Relaxed structures: Hf3SnS8

In Hf3SnS8, one Hf atom in 6 (site 1 of 2) was replaced by V, Nb or La. All runs used one cell of 24 atoms, in which the atoms and the lattice relaxed.

Hf3SnS8 (P2/m), relaxed in rVV10:
{"group": "P2/m", "cell": {"a": 5.87, "b": 3.681, "c": 12.839, "beta": 90.79}, "sites": [["Hf", "1c", 0, 0, 0.5], ["Hf", "2n", 0.0247, 0.5, 0.7462], ["S", "2m", 0.2335, 0, 0.3329], ["S", "2m", 0.2648, 0, 0.8313], ["S", "2n", 0.243, 0.5, 0.0897], ["S", "2n", 0.2549, 0.5, 0.5794], ["Sn", "1a", 0, 0, 0]]}

Hf3SnS8 (P2/m), relaxed in HSE06+D3(BJ):
{"group": "P2/m", "cell": {"a": 5.711, "b": 3.599, "c": 12.534, "beta": 90.54}, "sites": [["Hf", "1c", 0, 0, 0.5], ["Hf", "2n", 0.0176, 0.5, 0.7479], ["S", "2m", 0.2428, 0, 0.3325], ["S", "2m", 0.2651, 0, 0.8332], ["S", "2n", 0.2473, 0.5, 0.0862], ["S", "2n", 0.2583, 0.5, 0.5807], ["Sn", "1a", 0, 0, 0]]}

V substituting for Hf (site 1 of 2) in Hf3SnS8 (P2/m), 1 in 6, spin-polarized, relaxed in rVV10:
24
Lattice="-5.8212 -3.6501 -0.0317 5.8212 -3.6501 0.0317 0.0663 -3.6501 12.7528" pbc="T T T"
Sn 0.034 -3.627 0.003
Sn 0.034 -0.023 0.003
S -1.424 -5.475 1.079
S -1.433 -1.825 1.135
S -4.265 -3.655 2.13
S 1.556 -3.645 2.162
Hf 0.115 -5.475 3.238
Hf 0.125 -1.825 3.265
S -1.375 -7.297 4.257
S -1.375 -3.653 4.257
S -4.302 -5.475 5.358
S 1.512 -5.475 5.371
Hf 0.034 -7.288 6.427
Hf 0.034 -3.662 6.427
S -1.438 -5.475 7.471
S 4.371 -5.475 7.453
S 1.41 -7.214 8.549
S 1.41 -3.736 8.549
Hf 0.045 -9.125 9.479
V -0.238 -5.475 9.559
S 4.391 -7.39 10.546
S -1.43 -7.211 10.515
S 1.411 -5.475 11.441
S 1.527 -9.125 11.604

V substituting for Hf (site 1 of 2) in Hf3SnS8 (P2/m), 1 in 6, spin-polarized, relaxed in r2SCAN+D3(BJ):
24
Lattice="-5.8632 -3.6017 -0.0292 5.8632 -3.6017 0.0292 0.0625 -3.6017 12.5576" pbc="T T T"
S -1.403 -5.402 1.038
S -1.411 -1.801 1.087
S -4.338 -3.607 2.073
S 1.525 -3.597 2.102
Hf 0.104 -5.402 3.172
Hf 0.113 -1.801 3.196
S -1.369 -7.2 4.184
S -1.369 -3.605 4.184
S -4.37 -5.402 5.272
S 1.488 -5.402 5.281
Hf 0.024 -7.192 6.325
Hf 0.024 -3.613 6.325
S 4.425 -5.402 7.346
S -1.422 -5.402 7.369
S 1.394 -7.115 8.427
S 1.394 -3.69 8.427
Hf 0.025 -9.004 9.365
V -0.165 -5.402 9.403
S 4.462 -7.289 10.416
S -1.401 -7.117 10.386
S 1.406 -5.402 11.323
S 1.502 -9.004 11.456
Sn 0.086 -7.183 12.546
Sn 0.086 -3.621 12.546

V substituting for Hf (site 1 of 2) in Hf3SnS8 (P2/m), 1 in 6, spin-polarized, relaxed in HSE06+D3(BJ):
24
Lattice="-5.6927 -3.5629 -0.0334 5.6927 -3.5629 0.0334 0.0704 -3.5629 12.4222" pbc="T T T"
S -1.403 -5.344 1.011
S -1.406 -1.781 1.065
S -4.157 -3.567 2.036
S 1.535 -3.559 2.069
Hf 0.104 -5.344 3.127
Hf 0.119 -1.781 3.151
S -1.381 -7.123 4.13
S -1.381 -3.566 4.13
S -4.198 -5.344 5.222
S 1.489 -5.344 5.225
Hf 0.005 -7.113 6.25
Hf 0.005 -3.575 6.25
S -1.429 -5.344 7.315
S 4.242 -5.344 7.282
S 1.401 -7.029 8.345
S 1.401 -3.66 8.345
Hf -0.001 -8.907 9.305
V -0.066 -5.344 9.276
S 4.301 -7.233 10.313
S -1.391 -7.019 10.28
S 1.431 -5.344 11.215
S 1.515 -8.907 11.346
Sn 0.091 -7.106 12.4
Sn 0.091 -3.582 12.4

Nb substituting for Hf (site 1 of 2) in Hf3SnS8 (P2/m), 1 in 6, spin-polarized, relaxed in rVV10:
24
Lattice="-5.8253 -3.655 -0.0201 5.8253 -3.655 0.0201 0.0401 -3.655 12.9047" pbc="T T T"
Sn -5.74 -3.665 0.047
Sn 0.086 -3.645 0.067
S -1.425 -5.482 1.145
S -1.432 -1.827 1.172
S -4.276 -3.657 2.228
S 1.55 -3.653 2.248
Hf 0.072 -5.482 3.282
Hf 0.073 -1.827 3.287
S -1.406 -7.309 4.329
S -1.406 -3.656 4.329
S -4.327 -5.482 5.415
S 1.488 -5.482 5.435
Hf 0.029 -7.314 6.459
Hf 0.029 -3.651 6.459
S -1.48 -5.482 7.491
S 4.375 -5.483 7.515
S 1.417 -7.245 8.604
S 1.417 -3.72 8.604
Hf 0.033 -9.137 9.572
Nb -0.264 -5.483 9.647
S -1.474 -7.282 10.637
S 4.351 -7.338 10.657
S 1.423 -5.482 11.601
S 1.503 -9.137 11.698

Nb substituting for Hf (site 1 of 2) in Hf3SnS8 (P2/m), 1 in 6, spin-polarized, relaxed in r2SCAN+D3(BJ) (doubtful):
24
Lattice="-5.876 -3.6134 -0.0189 5.876 -3.6134 0.0189 0.0387 -3.6134 12.6513" pbc="T T T"
Sn -5.86 -3.62 0.003
Sn 0.016 -3.607 0.022
S -1.418 -5.42 1.083
S -1.421 -1.807 1.108
S -4.365 -3.615 2.12
S 1.511 -3.612 2.139
Hf 0.088 -5.42 3.201
Hf 0.091 -1.807 3.215
S -1.384 -7.226 4.216
S -1.384 -3.614 4.216
S -4.403 -5.42 5.306
S 1.471 -5.42 5.322
Hf 0.007 -7.223 6.345
Hf 0.007 -3.618 6.345
S -1.459 -5.42 7.35
S 4.435 -5.42 7.391
S 1.427 -7.186 8.442
S 1.427 -3.654 8.442
Hf 0.009 -9.034 9.437
Nb -0.12 -5.42 9.447
S 4.441 -7.26 10.503
S -1.435 -7.194 10.484
S 1.468 -9.034 11.542
S 1.401 -5.42 11.463

La substituting for Hf (site 1 of 2) in Hf3SnS8 (P2/m), 1 in 6, spin-polarized, relaxed in rVV10:
24
Lattice="-5.7117 -3.7839 -0.2438 5.7117 -3.7839 0.2438 0.5362 -3.7839 13.0763" pbc="T T T"
Sn -5.593 -3.771 -0.194
Sn 0.118 -3.796 0.05
S -1.223 -1.892 1.248
S -1.167 -5.676 1.292
S -3.945 -3.788 1.919
S 1.766 -3.78 2.162
Hf 0.471 -5.676 3.336
Hf 0.398 -1.892 3.31
S -1.049 -7.57 4.267
S -1.049 -3.782 4.267
S -3.991 -5.676 5.22
S 1.768 -5.676 5.513
Hf 0.263 -7.573 6.497
Hf 0.263 -3.779 6.497
S -1.303 -5.676 7.139
S 4.522 -5.676 7.811
S 1.528 -7.552 8.696
S 1.528 -3.8 8.696
Hf 0.249 -9.46 9.715
La -0.495 -5.676 9.802
S -1.184 -7.915 11.236
S 4.528 -7.221 11.48
S 1.967 -9.46 11.786
S 1.817 -5.676 11.852
